Orthorhombic ScSr2TaO6 from first principles

This crystal was modelled from ScPb2TaO6 (Pmm2; itself made from PbTiO3 by substitution) by replacing Pb by Sr.

How was it computed?
We optimised the atoms and lattice with plane-wave PBE in VASP, keeping the symmetry. We then ran LAK (VASP) on the result. For comparison we relaxed it with the machine-learned potential MACE-MPA-0.

Computing times, on virtual CPUs of a shared server
Method | k-points | One run
PBE (VASP) | 6×3×6 | 3.4 min on 1 CPU
LAK (VASP) | 6×3×6 | 5.2 min on 2 CPUs
MACE-MPA-0 | n/a | under 1 s on 1 CPU
One run is the wall time to compute the 10-atom cell from scratch, at fixed geometry with those k-points, plus any analysis of its bands, orbitals and charges, which differs between methods.

A machine-learned potential finds that this structure, once disturbed, distorts and gains at least 15 meV per atom.

Where are the atoms?
The crystal is orthorhombic (Pmm2). Its primitive cell in fractional coordinates:
a, b, c = 4.069, 8.229, 4.086 Å; α, β, γ = 90°, 90°, 90°
O 0.5 0.7626 0.4761
O 0 0 0.4718
O 0.5 0 0.9703
O 0.5 0.2374 0.4761
O 0 0.5 0.461
O 0.5 0.5 0.9614
Sc 0.5 0.5 0.4589
Ta 0.5 0 0.449
Sr 0 0.72 0.9474
Sr 0 0.28 0.9474

Sc has 6 O at 2.03 to 2.16 Å; Ta has 6 O at 1.96 to 2.13 Å.

What is known of its stability?
At 0 K, MACE-MPA-0 finds it unstable, with imaginary vibration at the zone centre (down to 56i cm⁻¹).

What does the calculation predict?
Band gap (eV): PBE gives 1.58, LAK gives 2.10
Formation energy (eV/atom): PBE gives −3.147, MACE-MPA-0 gives −3.297
Volume per atom (Å³): PBE gives 13.68, MACE-MPA-0 gives 13.76
Harmonic-mean hole mass (m_e): LAK gives 1.51

In PBE the gap is indirect; the valence edge is mainly O p; the conduction edge is mainly Ta d.